Relaxed structures from a DFT study of Ge on C's site in C (Fd-3m); neutral

They can include metastable forms, forms that only their symmetry keeps from distorting, and reference structures, such as a clean host or a free molecule. Many lattices were held, and may come from another functional.

A supercell with the defect (63 C and 1 Ge atoms), relaxed in r2SCAN:
64
Lattice="0 0 7.1222 0 -7.1222 0 7.1222 0 0" pbc="T T T"
Ge 0.445 -6.677 0.445
C 4.006 -6.677 0.445
C 2.262 -4.861 0.427
C 0.445 -3.116 0.445
C 4.006 -3.116 0.445
C 5.751 -1.372 0.427
C 5.751 -4.861 0.463
C 2.262 -1.372 0.463
C 3.121 -5.788 1.334
C 1.335 -4.001 1.334
C 4.876 -3.985 1.332
C 3.137 -2.247 1.332
C 6.678 -2.231 1.334
C 4.892 -0.444 1.334
C 6.544 -5.653 1.469
C 1.469 -0.579 1.469
C 4.001 -4.894 2.228
C 2.228 -3.122 2.228
C 5.785 -3.111 2.228
C 4.012 -1.338 2.228
C 2.262 -6.695 2.262
C 5.751 -6.659 2.262
C 0.427 -4.861 2.262
C 0.463 -1.372 2.262
C 1.335 -5.788 3.121
C 4.876 -5.79 3.137
C 3.114 -4.008 3.114
C 6.681 -3.985 3.137
C 1.332 -2.247 3.137
C 4.898 -2.224 3.114
C 3.137 -0.442 3.137
C 6.678 -0.444 3.121
C 0.445 -6.677 4.006
C 4.006 -6.677 4.006
C 2.228 -4.894 4.001
C 5.785 -4.894 4.012
C 0.445 -3.116 4.006
C 4.006 -3.116 4.006
C 2.228 -1.338 4.012
C 5.785 -1.338 4.001
C 3.137 -5.79 4.875
C 6.678 -5.788 4.891
C 1.332 -3.985 4.875
C 4.898 -4.008 4.898
C 3.114 -2.224 4.898
C 6.681 -2.247 4.875
C 1.335 -0.444 4.891
C 4.876 -0.442 4.875
C 2.262 -6.659 5.751
C 5.751 -6.695 5.751
C 0.463 -4.861 5.751
C 4.012 -4.894 5.784
C 2.228 -3.111 5.784
C 5.785 -3.122 5.784
C 0.427 -1.372 5.751
C 4.001 -1.338 5.784
C 1.469 -5.653 6.543
C 6.544 -0.579 6.543
C 4.892 -5.788 6.678
C 3.137 -3.985 6.68
C 6.678 -4.001 6.678
C 1.335 -2.231 6.678
C 4.876 -2.247 6.68
C 3.121 -0.444 6.678

A supercell with the defect (215 C and 1 Ge atoms), relaxed in r2SCAN:
216
Lattice="0 0 10.6834 0 -10.6834 0 10.6834 0 0" pbc="T T T"
Ge 0.445 -10.238 0.445
C 4.014 -10.238 0.445
C 7.56 -10.238 0.445
C 5.787 -8.455 0.445
C 2.268 -8.415 0.426
C 0.445 -6.67 0.445
C 4.022 -6.662 0.443
C 7.552 -6.662 0.448
C 2.228 -4.897 0.445
C 5.787 -4.897 0.445
C 9.346 -4.897 0.445
C 0.445 -3.123 0.445
C 4.022 -3.132 0.448
C 7.552 -3.132 0.443
C 9.306 -1.378 0.426
C 5.787 -1.338 0.445
C 9.306 -8.416 0.464
C 2.268 -1.378 0.464
C 3.127 -9.348 1.335
C 6.673 -9.346 1.338
C 1.335 -7.556 1.335
C 4.9 -7.563 1.336
C 8.427 -7.536 1.336
C 3.12 -5.784 1.336
C 6.67 -5.78 1.336
C 10.236 -5.782 1.338
C 1.338 -4.011 1.338
C 4.903 -4.013 1.336
C 8.453 -4.009 1.336
C 3.147 -2.257 1.336
C 6.674 -2.23 1.336
C 10.239 -2.237 1.335
C 4.901 -0.447 1.338
C 8.446 -0.445 1.335
C 10.1 -9.21 1.473
C 1.473 -0.582 1.473
C 5.787 -10.238 2.228
C 4.01 -8.457 2.227
C 7.554 -8.451 2.232
C 2.227 -6.674 2.227
C 5.785 -6.674 2.228
C 9.341 -6.664 2.232
C 0.445 -4.897 2.228
C 4.009 -4.898 2.228
C 7.565 -4.895 2.228
C 2.233 -3.129 2.232
C 5.789 -3.119 2.228
C 9.347 -3.119 2.227
C 4.02 -1.342 2.232
C 7.564 -1.337 2.227
C 2.268 -10.257 2.268
C 9.306 -10.219 2.268
C 0.426 -8.416 2.268
C 0.464 -1.378 2.268
C 1.335 -9.348 3.127
C 4.9 -9.347 3.12
C 8.427 -9.347 3.147
C 3.116 -7.567 3.116
C 6.671 -7.563 3.12
C 10.237 -7.536 3.147
C 1.336 -5.784 3.12
C 4.896 -5.787 3.117
C 8.454 -5.781 3.12
C 3.12 -4.012 3.12
C 6.677 -4.006 3.117
C 10.238 -4.009 3.12
C 1.336 -2.257 3.147
C 4.902 -2.23 3.12
C 8.458 -2.226 3.116
C 3.147 -0.446 3.147
C 6.674 -0.446 3.12
C 10.239 -0.445 3.127
C 0.445 -10.238 4.013
C 4.022 -10.241 4.022
C 7.552 -10.236 4.022
C 2.227 -8.457 4.009
C 5.785 -8.455 4.009
C 9.341 -8.451 4.019
C 0.443 -6.662 4.022
C 4.007 -6.677 4.006
C 7.565 -6.675 4.009
C 2.228 -4.898 4.009
C 5.787 -4.897 4.007
C 9.346 -4.895 4.009
C 0.448 -3.132 4.022
C 4.009 -3.118 4.009
C 7.567 -3.116 4.006
C 2.233 -1.342 4.019
C 5.789 -1.338 4.009
C 9.347 -1.337 4.009
C 3.12 -9.347 4.9
C 6.67 -9.348 4.904
C 10.236 -9.346 4.901
C 1.336 -7.563 4.9
C 4.896 -7.566 4.896
C 8.454 -7.563 4.902
C 3.117 -5.787 4.896
C 6.676 -5.786 4.898
C 10.238 -5.78 4.904
C 1.336 -4.013 4.904
C 4.897 -4.007 4.898
C 8.456 -4.006 4.896
C 3.12 -2.23 4.902
C 6.677 -2.227 4.896
C 10.238 -2.23 4.9
C 1.338 -0.447 4.901
C 4.903 -0.445 4.904
C 8.453 -0.446 4.9
C 2.228 -10.238 5.787
C 5.787 -10.238 5.787
C 9.346 -10.238 5.787
C 0.445 -8.455 5.787
C 4.009 -8.455 5.785
C 7.565 -8.455 5.788
C 2.228 -6.674 5.785
C 5.787 -6.676 5.787
C 9.346 -6.674 5.788
C 0.445 -4.897 5.787
C 4.007 -4.897 5.787
C 7.566 -4.897 5.787
C 2.228 -3.119 5.788
C 5.787 -3.117 5.787
C 9.346 -3.119 5.785
C 0.445 -1.338 5.787
C 4.009 -1.338 5.788
C 7.565 -1.338 5.785
C 1.338 -9.346 6.673
C 4.903 -9.348 6.67
C 8.453 -9.347 6.674
C 3.12 -7.563 6.672
C 6.677 -7.566 6.677
C 10.238 -7.563 6.674
C 1.336 -5.78 6.67
C 4.897 -5.786 6.676
C 8.456 -5.787 6.677
C 3.117 -4.006 6.677
C 6.676 -4.007 6.676
C 10.238 -4.013 6.67
C 1.336 -2.23 6.674
C 4.896 -2.227 6.677
C 8.454 -2.23 6.672
C 3.12 -0.446 6.674
C 6.67 -0.445 6.67
C 10.236 -0.447 6.673
C 0.445 -10.238 7.56
C 4.022 -10.236 7.552
C 7.552 -10.241 7.552
C 2.233 -8.451 7.554
C 5.789 -8.455 7.564
C 9.347 -8.457 7.564
C 0.448 -6.662 7.552
C 4.009 -6.675 7.565
C 7.567 -6.677 7.567
C 2.228 -4.895 7.564
C 5.787 -4.897 7.566
C 9.346 -4.898 7.564
C 0.443 -3.132 7.552
C 4.007 -3.116 7.567
C 7.565 -3.118 7.565
C 2.227 -1.337 7.564
C 5.785 -1.338 7.564
C 9.341 -1.342 7.554
C 3.147 -9.347 8.427
C 10.239 -9.348 8.447
C 1.336 -7.536 8.427
C 10.238 -2.257 8.427
C 1.335 -0.445 8.447
C 8.426 -0.446 8.427
C 6.674 -9.347 8.454
C 4.902 -7.563 8.454
C 8.458 -7.567 8.458
C 3.12 -5.781 8.454
C 6.677 -5.787 8.456
C 10.238 -5.784 8.454
C 1.336 -4.009 8.454
C 4.896 -4.006 8.456
C 8.454 -4.012 8.454
C 3.116 -2.226 8.458
C 6.671 -2.23 8.454
C 4.9 -0.446 8.454
C 9.306 -10.257 9.305
C 2.268 -10.22 9.306
C 5.787 -10.238 9.345
C 4.02 -8.451 9.341
C 7.564 -8.457 9.347
C 0.464 -8.415 9.305
C 2.233 -6.664 9.341
C 5.789 -6.674 9.346
C 9.347 -6.674 9.347
C 0.445 -4.897 9.345
C 4.009 -4.895 9.346
C 7.565 -4.898 9.346
C 2.227 -3.119 9.347
C 5.785 -3.119 9.346
C 9.341 -3.129 9.341
C 0.427 -1.378 9.306
C 4.01 -1.337 9.347
C 7.554 -1.342 9.341
C 1.473 -9.211 10.101
C 10.101 -0.583 10.101
C 4.901 -9.346 10.236
C 8.446 -9.348 10.239
C 6.674 -7.563 10.238
C 10.239 -7.556 10.239
C 3.147 -7.536 10.238
C 1.338 -5.782 10.236
C 4.903 -5.78 10.238
C 8.453 -5.784 10.238
C 3.12 -4.009 10.238
C 6.67 -4.013 10.238
C 10.236 -4.011 10.236
C 8.426 -2.257 10.238
C 1.335 -2.237 10.239
C 4.9 -2.23 10.238
C 3.127 -0.445 10.239
C 6.673 -0.447 10.236

A supercell with the defect (63 C and 1 Ge atoms), relaxed in HSE06 with r2SCAN's correction to the forces for the k-mesh:
64
Lattice="0 0 7.0868 0 -7.0868 0 7.0868 0 0" pbc="T T T"
Ge 0.444 -6.645 0.442
C 3.987 -6.645 0.442
C 2.252 -4.837 0.426
C 0.444 -3.101 0.442
C 3.987 -3.101 0.442
C 5.722 -1.366 0.426
C 5.723 -4.837 0.458
C 2.252 -1.366 0.459
C 3.104 -5.758 1.329
C 1.327 -3.981 1.329
C 4.85 -3.965 1.327
C 3.12 -2.235 1.327
C 6.644 -2.218 1.329
C 4.867 -0.441 1.329
C 6.509 -5.623 1.464
C 1.462 -0.576 1.464
C 3.982 -4.871 2.216
C 2.218 -3.106 2.216
C 5.757 -3.096 2.216
C 3.992 -1.332 2.216
C 2.252 -6.661 2.25
C 5.723 -6.628 2.25
C 0.427 -4.837 2.25
C 0.46 -1.366 2.25
C 1.327 -5.758 3.106
C 4.85 -5.76 3.122
C 3.098 -3.987 3.1
C 6.646 -3.965 3.122
C 1.325 -2.235 3.122
C 4.873 -2.212 3.1
C 3.121 -0.439 3.122
C 6.644 -0.441 3.106
C 0.444 -6.645 3.985
C 3.987 -6.645 3.986
C 2.218 -4.871 3.98
C 5.757 -4.871 3.99
C 0.444 -3.101 3.986
C 3.987 -3.101 3.985
C 2.218 -1.332 3.99
C 5.757 -1.332 3.98
C 3.12 -5.76 4.852
C 6.644 -5.758 4.868
C 1.325 -3.965 4.852
C 4.873 -3.987 4.874
C 3.098 -2.212 4.874
C 6.646 -2.235 4.852
C 1.327 -0.441 4.868
C 4.85 -0.439 4.852
C 5.722 -6.661 5.721
C 2.252 -6.628 5.721
C 0.46 -4.837 5.721
C 0.427 -1.366 5.721
C 3.992 -4.871 5.755
C 2.218 -3.096 5.755
C 5.757 -3.106 5.755
C 3.982 -1.332 5.755
C 1.462 -5.623 6.511
C 6.509 -0.576 6.511
C 4.867 -5.758 6.645
C 3.121 -3.965 6.648
C 6.644 -3.981 6.645
C 1.327 -2.218 6.645
C 4.85 -2.235 6.648
C 3.104 -0.441 6.645

A supercell with the defect (63 C and 1 Ge atoms), relaxed in PBEsol with r2SCAN's correction to the forces for the k-mesh:
64
Lattice="0 0 7.1099 0 -7.1099 0 7.1099 0 0" pbc="T T T"
Ge 0.445 -6.666 0.444
C 4 -6.666 0.443
C 2.26 -4.852 0.427
C 0.445 -3.111 0.443
C 4 -3.111 0.443
C 5.741 -1.371 0.427
C 5.741 -4.852 0.46
C 2.259 -1.371 0.46
C 3.114 -5.777 1.333
C 1.332 -3.994 1.333
C 4.866 -3.977 1.331
C 3.131 -2.242 1.331
C 6.665 -2.226 1.333
C 4.883 -0.443 1.333
C 6.527 -5.638 1.472
C 1.47 -0.581 1.471
C 3.995 -4.887 2.223
C 2.225 -3.117 2.223
C 5.775 -3.106 2.223
C 4.005 -1.336 2.223
C 2.26 -6.683 2.258
C 5.741 -6.65 2.258
C 0.429 -4.852 2.258
C 0.462 -1.371 2.258
C 1.332 -5.777 3.116
C 4.866 -5.779 3.133
C 3.108 -4 3.11
C 6.668 -3.977 3.133
C 1.329 -2.242 3.133
C 4.889 -2.22 3.11
C 3.131 -0.441 3.133
C 6.665 -0.443 3.116
C 0.445 -6.666 3.998
C 4 -6.666 3.999
C 2.225 -4.887 3.993
C 5.775 -4.887 4.004
C 0.445 -3.111 3.999
C 4 -3.111 3.998
C 2.225 -1.336 4.004
C 5.775 -1.336 3.993
C 3.131 -5.779 4.868
C 6.665 -5.777 4.884
C 1.329 -3.977 4.868
C 4.889 -4 4.89
C 3.108 -2.22 4.89
C 6.668 -2.242 4.868
C 1.332 -0.443 4.884
C 4.866 -0.441 4.868
C 5.741 -6.683 5.739
C 2.259 -6.65 5.739
C 0.462 -4.852 5.739
C 0.429 -1.371 5.739
C 4.005 -4.887 5.774
C 2.225 -3.106 5.774
C 5.775 -3.117 5.774
C 3.995 -1.336 5.774
C 1.47 -5.639 6.529
C 6.527 -0.581 6.529
C 4.883 -5.777 6.667
C 3.131 -3.977 6.669
C 6.665 -3.994 6.667
C 1.332 -2.226 6.667
C 4.866 -2.242 6.669
C 3.114 -0.443 6.667
